Crystal record: In3AlPSb3 (R3m)

In3AlPSb3 was modelled from In3AlAsSb3 (R3m; itself made from InSb by substitution) by replacing As by P.

How was it computed?
The geometry is from PBEsol (VASP, 520 eV cutoff) under symmetry constraints. Values from the machine-learned potential PET-OMat-S follow a separate relaxation.

Computing times, on virtual CPUs of a shared server
Method | k-points | One run
PBEsol (VASP) | 11×11×11 | 2.7 min on 8 CPUs
PET-OMat-S | n/a | under 1 s on 1 CPU
One run is the wall time to compute the 8-atom cell from scratch, at fixed geometry with those k-points, plus any analysis of its bands, orbitals and charges, which differs between methods.

The density of states is a broadened average over interpolated bands, and can be 20% or more from the value at the Fermi level itself. The formation energy's elemental references include orthorhombic P.

Where are the atoms?
data_In3AlPSb3
_symmetry_space_group_name_H-M 'R3m'
_symmetry_Int_Tables_number 160
_cell_length_a 3.952
_cell_length_b 3.952
_cell_length_c 43.387
_cell_angle_alpha 90
_cell_angle_beta 90
_cell_angle_gamma 120
loop_
_atom_site_label
_atom_site_fract_x
_atom_site_fract_y
_atom_site_fract_z
Al1 0 0 0.5088
P1 0 0 0.868
In1 0 0 0.9978
In2 0 0 0.2404
In3 0 0 0.755
Sb1 0 0 0.6212
Sb2 0 0 0.1326
Sb3 0 0 0.3761

What is known of its stability?
At 0 K, PET-OMat-S finds no imaginary vibration in a supercell of 32 atoms.

What does the calculation predict?
Property | PBEsol | PET-OMat-S
Formation energy (eV/atom) | −0.013 | 0.008
Volume per atom (Å³) | 24.45 | 25.58
Bulk modulus (GPa) | n/a | 52
Density of states at E_F (states/eV per atom) | 0.43 | n/a

It has no band gap in PBEsol.